Computed properties of Hf3ZrNi4Au2 (Amm2)

This crystal was modelled from Hf2Ni2Au (P4/mbm) by replacing 25% of the Hf by Zr in an ordered pattern.

Structure relaxed by r2SCAN in the program VASP. Relaxed separately: the machine-learned potential PET-OMat-S.

Computing times, on virtual CPUs of a shared Intel Xeon server
Method | k-points | One run
r2SCAN (VASP) | 5×5×9 | not given
r2SCAN (GPAW) | 5×5×9 | 6.3 min on 8 CPUs
PET-OMat-S | n/a | under 1 s on 1 CPU
One run is the wall time to compute the 10-atom cell from scratch, at fixed geometry with those k-points, plus any analysis of its bands, orbitals and charges, which differs between methods.

The properties listed below are for a state with no moment on Ni. The density of states is a broadened average over interpolated bands, and can be 20% or more from the value at the Fermi level itself.

data_Hf3ZrNi4Au2
_symmetry_space_group_name_H-M 'Amm2'
_symmetry_Int_Tables_number 38
_cell_length_a 3.281
_cell_length_b 9.829
_cell_length_c 9.841
_cell_angle_alpha 90
_cell_angle_beta 90
_cell_angle_gamma 90
loop_
_atom_site_label
_atom_site_fract_x
_atom_site_fract_y
_atom_site_fract_z
Ni1 0.5 0 0.8767
Ni2 0.5 0 0.1248
Ni3 0.5 0.125 0.4987
Zr1 0 0 0.6728
Hf1 0 0 0.3272
Hf2 0 0.172 0.0006
Au1 0.5 0.2493 0.25

Property | Method and value
Formation energy (eV/atom) | r2SCAN gives −0.597, PET-OMat-S gives −0.594
Volume per atom (Å³) | r2SCAN gives 15.87, PET-OMat-S gives 16.22
Bulk modulus (GPa) | PET-OMat-S gives 159
Density of states within 0.4 eV of E_F (states/eV per atom) | r2SCAN gives 0.60

It has no band gap in r2SCAN.

At 0 K, PET-OMat-S finds it unstable, with imaginary vibration in a supercell of 40 atoms (down to 42i cm⁻¹).